Relaxed structures: SnPt4S3Se7

Biaxial strain was applied to SnPt4S3Se7 in the (0001) plane. Positive strain is tensile. Indices refer to the conventional cell of the ordered crystal (P3m1). The atoms and the rest of the lattice relaxed, so that the only stress is the imposed one.

SnPt4S3Se7 (P3m1), relaxed in HSE06+D3 (VASP):
{"group": "P3m1", "cell": {"a": 3.674, "c": 27.034}, "sites": [["Pt", "1a", 0, 0, 0.1834], ["Pt", "1a", 0, 0, 0.6153], ["Pt", "1a", 0, 0, 0.8128], ["Pt", "1a", 0, 0, 0.9982], ["S", "1b", "1/3", "2/3", 0.041], ["S", "1b", "1/3", "2/3", 0.2264], ["S", "1b", "1/3", "2/3", 0.8556], ["Se", "1b", "1/3", "2/3", 0.4545], ["Se", "1b", "1/3", "2/3", 0.6633], ["Se", "1c", "2/3", "1/3", 0.1363], ["Se", "1c", "2/3", "1/3", 0.3354], ["Se", "1c", "2/3", "1/3", 0.5669], ["Se", "1c", "2/3", "1/3", 0.7654], ["Se", "1c", "2/3", "1/3", 0.9509], ["Sn", "1a", 0, 0, 0.3946]]}

SnPt4S3Se7 (P3m1), relaxed in rev-vdW-DF2 (VASP):
{"group": "P3m1", "cell": {"a": 3.735, "c": 25.925}, "sites": [["Pt", "1a", 0, 0, 0.1828], ["Pt", "1a", 0, 0, 0.6163], ["Pt", "1a", 0, 0, 0.813], ["Pt", "1a", 0, 0, 0.9979], ["S", "1b", "1/3", "2/3", 0.043], ["S", "1b", "1/3", "2/3", 0.2281], ["S", "1b", "1/3", "2/3", 0.8583], ["Se", "1b", "1/3", "2/3", 0.4585], ["Se", "1b", "1/3", "2/3", 0.6669], ["Se", "1c", "2/3", "1/3", 0.1332], ["Se", "1c", "2/3", "1/3", 0.3316], ["Se", "1c", "2/3", "1/3", 0.5651], ["Se", "1c", "2/3", "1/3", 0.7629], ["Se", "1c", "2/3", "1/3", 0.9479], ["Sn", "1a", 0, 0, 0.3946]]}

SnPt4S3Se7 (P3m1), -0.75% biaxial strain in the (0001) plane, relaxed in HSE06+D3 (VASP):
{"group": "P3m1", "cell": {"a": 3.646, "c": 27.455}, "sites": [["Pt", "1a", 0, 0, 0.1844], ["Pt", "1a", 0, 0, 0.6141], ["Pt", "1a", 0, 0, 0.8127], ["Pt", "1a", 0, 0, 0.9986], ["S", "1b", "1/3", "2/3", 0.0413], ["S", "1b", "1/3", "2/3", 0.2272], ["S", "1b", "1/3", "2/3", 0.8554], ["Se", "1b", "1/3", "2/3", 0.4538], ["Se", "1b", "1/3", "2/3", 0.662], ["Se", "1c", "2/3", "1/3", 0.1373], ["Se", "1c", "2/3", "1/3", 0.3358], ["Se", "1c", "2/3", "1/3", 0.5659], ["Se", "1c", "2/3", "1/3", 0.7654], ["Se", "1c", "2/3", "1/3", 0.9515], ["Sn", "1a", 0, 0, 0.3945]]}

SnPt4S3Se7 (P3m1), -0.75% biaxial strain in the (0001) plane, relaxed in rev-vdW-DF2 (VASP):
{"group": "P3m1", "cell": {"a": 3.707, "c": 26.263}, "sites": [["Pt", "1a", 0, 0, 0.1829], ["Pt", "1a", 0, 0, 0.6159], ["Pt", "1a", 0, 0, 0.8134], ["Pt", "1a", 0, 0, 0.9981], ["S", "1b", "1/3", "2/3", 0.0431], ["S", "1b", "1/3", "2/3", 0.2282], ["S", "1b", "1/3", "2/3", 0.8585], ["Se", "1b", "1/3", "2/3", 0.4578], ["Se", "1b", "1/3", "2/3", 0.6664], ["Se", "1c", "2/3", "1/3", 0.1333], ["Se", "1c", "2/3", "1/3", 0.3318], ["Se", "1c", "2/3", "1/3", 0.5648], ["Se", "1c", "2/3", "1/3", 0.7633], ["Se", "1c", "2/3", "1/3", 0.9482], ["Sn", "1a", 0, 0, 0.3944]]}

SnPt4S3Se7 (P3m1), -0.75% biaxial strain in the (0001) plane, relaxed in r2SCAN+D3(BJ) (VASP):
{"group": "P3m1", "cell": {"a": 3.663, "c": 27.323}, "sites": [["Pt", "1a", 0, 0, 0.1854], ["Pt", "1a", 0, 0, 0.613], ["Pt", "1a", 0, 0, 0.8128], ["Pt", "1a", 0, 0, 0.9991], ["S", "1b", "1/3", "2/3", 0.0425], ["S", "1b", "1/3", "2/3", 0.2291], ["S", "1b", "1/3", "2/3", 0.8563], ["Se", "1b", "1/3", "2/3", 0.4538], ["Se", "1b", "1/3", "2/3", 0.6616], ["Se", "1c", "2/3", "1/3", 0.1377], ["Se", "1c", "2/3", "1/3", 0.3347], ["Se", "1c", "2/3", "1/3", 0.564], ["Se", "1c", "2/3", "1/3", 0.7648], ["Se", "1c", "2/3", "1/3", 0.9512], ["Sn", "1a", 0, 0, 0.394]]}

SnPt4S3Se7 (P3m1), -1.5% biaxial strain in the (0001) plane, relaxed in HSE06+D3 (VASP):
{"group": "P3m1", "cell": {"a": 3.619, "c": 27.883}, "sites": [["Pt", "1a", 0, 0, 0.1857], ["Pt", "1a", 0, 0, 0.6126], ["Pt", "1a", 0, 0, 0.8125], ["Pt", "1a", 0, 0, 0.9992], ["S", "1b", "1/3", "2/3", 0.0417], ["S", "1b", "1/3", "2/3", 0.2284], ["S", "1b", "1/3", "2/3", 0.855], ["Se", "1b", "1/3", "2/3", 0.453], ["Se", "1b", "1/3", "2/3", 0.6603], ["Se", "1c", "2/3", "1/3", 0.1388], ["Se", "1c", "2/3", "1/3", 0.3362], ["Se", "1c", "2/3", "1/3", 0.5646], ["Se", "1c", "2/3", "1/3", 0.7654], ["Se", "1c", "2/3", "1/3", 0.9522], ["Sn", "1a", 0, 0, 0.3943]]}

SnPt4S3Se7 (P3m1), -1.5% biaxial strain in the (0001) plane, relaxed in rev-vdW-DF2 (VASP):
{"group": "P3m1", "cell": {"a": 3.679, "c": 26.633}, "sites": [["Pt", "1a", 0, 0, 0.1834], ["Pt", "1a", 0, 0, 0.6151], ["Pt", "1a", 0, 0, 0.8137], ["Pt", "1a", 0, 0, 0.9985], ["S", "1b", "1/3", "2/3", 0.0435], ["S", "1b", "1/3", "2/3", 0.2285], ["S", "1b", "1/3", "2/3", 0.8587], ["Se", "1b", "1/3", "2/3", 0.4569], ["Se", "1b", "1/3", "2/3", 0.6655], ["Se", "1c", "2/3", "1/3", 0.1339], ["Se", "1c", "2/3", "1/3", 0.332], ["Se", "1c", "2/3", "1/3", 0.5641], ["Se", "1c", "2/3", "1/3", 0.7636], ["Se", "1c", "2/3", "1/3", 0.9487], ["Sn", "1a", 0, 0, 0.3941]]}

SnPt4S3Se7 (P3m1), -1.5% biaxial strain in the (0001) plane, relaxed in r2SCAN+D3(BJ) (VASP):
{"group": "P3m1", "cell": {"a": 3.635, "c": 27.702}, "sites": [["Pt", "1a", 0, 0, 0.1862], ["Pt", "1a", 0, 0, 0.6119], ["Pt", "1a", 0, 0, 0.8128], ["Pt", "1a", 0, 0, 0.9996], ["S", "1b", "1/3", "2/3", 0.0429], ["S", "1b", "1/3", "2/3", 0.2297], ["S", "1b", "1/3", "2/3", 0.8561], ["Se", "1b", "1/3", "2/3", 0.4532], ["Se", "1b", "1/3", "2/3", 0.6605], ["Se", "1c", "2/3", "1/3", 0.1385], ["Se", "1c", "2/3", "1/3", 0.3351], ["Se", "1c", "2/3", "1/3", 0.5631], ["Se", "1c", "2/3", "1/3", 0.7648], ["Se", "1c", "2/3", "1/3", 0.9517], ["Sn", "1a", 0, 0, 0.3939]]}

SnPt4S3Se7 (P3m1), -2.25% biaxial strain in the (0001) plane, relaxed in HSE06+D3 (VASP):
{"group": "P3m1", "cell": {"a": 3.591, "c": 28.349}, "sites": [["Pt", "1a", 0, 0, 0.1872], ["Pt", "1a", 0, 0, 0.6112], ["Pt", "1a", 0, 0, 0.812], ["Pt", "1a", 0, 0, 0.9997], ["S", "1b", "1/3", "2/3", 0.042], ["S", "1b", "1/3", "2/3", 0.2296], ["S", "1b", "1/3", "2/3", 0.8543], ["Se", "1b", "1/3", "2/3", 0.4524], ["Se", "1b", "1/3", "2/3", 0.6588], ["Se", "1c", "2/3", "1/3", 0.1404], ["Se", "1c", "2/3", "1/3", 0.3368], ["Se", "1c", "2/3", "1/3", 0.5634], ["Se", "1c", "2/3", "1/3", 0.765], ["Se", "1c", "2/3", "1/3", 0.9528], ["Sn", "1a", 0, 0, 0.3943]]}

SnPt4S3Se7 (P3m1), -2.25% biaxial strain in the (0001) plane, relaxed in rev-vdW-DF2 (VASP):
{"group": "P3m1", "cell": {"a": 3.651, "c": 27.047}, "sites": [["Pt", "1a", 0, 0, 0.1839], ["Pt", "1a", 0, 0, 0.6142], ["Pt", "1a", 0, 0, 0.8139], ["Pt", "1a", 0, 0, 0.999], ["S", "1b", "1/3", "2/3", 0.0438], ["S", "1b", "1/3", "2/3", 0.2289], ["S", "1b", "1/3", "2/3", 0.8587], ["Se", "1b", "1/3", "2/3", 0.456], ["Se", "1b", "1/3", "2/3", 0.6645], ["Se", "1c", "2/3", "1/3", 0.1345], ["Se", "1c", "2/3", "1/3", 0.3324], ["Se", "1c", "2/3", "1/3", 0.5634], ["Se", "1c", "2/3", "1/3", 0.764], ["Se", "1c", "2/3", "1/3", 0.9493], ["Sn", "1a", 0, 0, 0.3938]]}

SnPt4S3Se7 (P3m1), -2.25% biaxial strain in the (0001) plane, relaxed in r2SCAN+D3(BJ) (VASP):
{"group": "P3m1", "cell": {"a": 3.608, "c": 28.064}, "sites": [["Pt", "1a", 0, 0, 0.1874], ["Pt", "1a", 0, 0, 0.6108], ["Pt", "1a", 0, 0, 0.812], ["Pt", "1a", 0, 0, 0.9999], ["S", "1b", "1/3", "2/3", 0.0431], ["S", "1b", "1/3", "2/3", 0.2309], ["S", "1b", "1/3", "2/3", 0.8553], ["Se", "1b", "1/3", "2/3", 0.4532], ["Se", "1b", "1/3", "2/3", 0.6594], ["Se", "1c", "2/3", "1/3", 0.1397], ["Se", "1c", "2/3", "1/3", 0.3359], ["Se", "1c", "2/3", "1/3", 0.5621], ["Se", "1c", "2/3", "1/3", 0.764], ["Se", "1c", "2/3", "1/3", 0.952], ["Sn", "1a", 0, 0, 0.3943]]}

SnPt4S3Se7 (P3m1), -2.25% biaxial strain in the (0001) plane, other dimensions held, relaxed in HSE06+D3 (VASP):
{"group": "P3m1", "cell": {"a": 3.591, "c": 27.03}, "sites": [["Pt", "1a", 0, 0, 0.1855], ["Pt", "1a", 0, 0, 0.6132], ["Pt", "1a", 0, 0, 0.8124], ["Pt", "1a", 0, 0, 0.9987], ["S", "1b", "1/3", "2/3", 0.0429], ["S", "1b", "1/3", "2/3", 0.2299], ["S", "1b", "1/3", "2/3", 0.8565], ["Se", "1b", "1/3", "2/3", 0.4555], ["Se", "1b", "1/3", "2/3", 0.6628], ["Se", "1c", "2/3", "1/3", 0.1368], ["Se", "1c", "2/3", "1/3", 0.3346], ["Se", "1c", "2/3", "1/3", 0.5633], ["Se", "1c", "2/3", "1/3", 0.7633], ["Se", "1c", "2/3", "1/3", 0.9499], ["Sn", "1a", 0, 0, 0.3947]]}

SnPt4S3Se7 (P3m1), -2.25% biaxial strain in the (0001) plane, other dimensions held, relaxed in rev-vdW-DF2 (VASP):
{"group": "P3m1", "cell": {"a": 3.651, "c": 25.927}, "sites": [["Pt", "1a", 0, 0, 0.1843], ["Pt", "1a", 0, 0, 0.6147], ["Pt", "1a", 0, 0, 0.8131], ["Pt", "1a", 0, 0, 0.9986], ["S", "1b", "1/3", "2/3", 0.045], ["S", "1b", "1/3", "2/3", 0.231], ["S", "1b", "1/3", "2/3", 0.8596], ["Se", "1b", "1/3", "2/3", 0.4589], ["Se", "1b", "1/3", "2/3", 0.6668], ["Se", "1c", "2/3", "1/3", 0.1331], ["Se", "1c", "2/3", "1/3", 0.3304], ["Se", "1c", "2/3", "1/3", 0.5619], ["Se", "1c", "2/3", "1/3", 0.7613], ["Se", "1c", "2/3", "1/3", 0.947], ["Sn", "1a", 0, 0, 0.3942]]}

SnPt4S3Se7 (P3m1), -2.25% biaxial strain in the (0001) plane, other dimensions held, relaxed in r2SCAN+D3(BJ) (VASP):
{"group": "P3m1", "cell": {"a": 3.608, "c": 26.949}, "sites": [["Pt", "1a", 0, 0, 0.1861], ["Pt", "1a", 0, 0, 0.6126], ["Pt", "1a", 0, 0, 0.8125], ["Pt", "1a", 0, 0, 0.9992], ["S", "1b", "1/3", "2/3", 0.044], ["S", "1b", "1/3", "2/3", 0.2311], ["S", "1b", "1/3", "2/3", 0.8573], ["Se", "1b", "1/3", "2/3", 0.4553], ["Se", "1b", "1/3", "2/3", 0.6628], ["Se", "1c", "2/3", "1/3", 0.1367], ["Se", "1c", "2/3", "1/3", 0.3336], ["Se", "1c", "2/3", "1/3", 0.562], ["Se", "1c", "2/3", "1/3", 0.7628], ["Se", "1c", "2/3", "1/3", 0.9497], ["Sn", "1a", 0, 0, 0.3941]]}
